VFeBi (F-43m)

This crystal was built from VFeSb (F-43m) by replacing Sb by Bi.

How was it computed?
We optimised the atoms and lattice with plane-wave PBEsol in VASP, keeping the symmetry. For comparison we relaxed it with the machine-learned potential PET-OMat-S and rSCAN (GPAW).

Computing times, on virtual CPUs of a shared Intel Xeon server
Method | k-points | One run
PBEsol (VASP) | 9×9×9 | not given
rSCAN (GPAW) | 9×9×9 | 56 s on 2 CPUs
PET-OMat-S | n/a | under 1 s on 1 CPU
One run is the wall time to compute the 3-atom cell from scratch, at fixed geometry with those k-points, plus any analysis of its bands, orbitals and charges, which differs between methods.

The properties listed below are for a state with no moment on Fe. Spin-orbit coupling is left out of the properties listed below, though the crystal holds Bi.

Where are the atoms?
The crystal is cubic (F-43m). Its primitive cell in POSCAR format:
VFeBi
1.0
0 2.9287 2.9287
2.9287 0 2.9287
2.9287 2.9287 0
V Fe Bi
1 1 1
Direct
0 0 0
0.75 0.75 0.75
0.5 0.5 0.5

What does the calculation predict?
Property | PBEsol | PET-OMat-S | rSCAN
Band gap (eV) | 0.33 | n/a | 0.62
Formation energy (eV/atom) | 0.149 | 0.236 | n/a
Volume per atom (Å³) | 16.75 | 17.44 | 17.06
Bulk modulus (GPa) | 157 | 144 | n/a
Harmonic-mean electron mass (m_e) | 0.568 | n/a | n/a
Harmonic-mean hole mass (m_e) | 1.08 | n/a | n/a
Shear modulus (GPa) | 30 | 26 | n/a
Debye temperature from elasticity (K) | 222 | 208 | n/a
Highest TO phonon at Γ (cm⁻¹) | 255 | 236 | n/a

In PBEsol the gap is indirect; the valence edge is mainly Fe d and V d; the conduction edge is mainly V d.

What is known of its stability?
At 0 K, PBEsol finds a vibration that is very soft or unstable. In PBEsol it is unstable against its elements.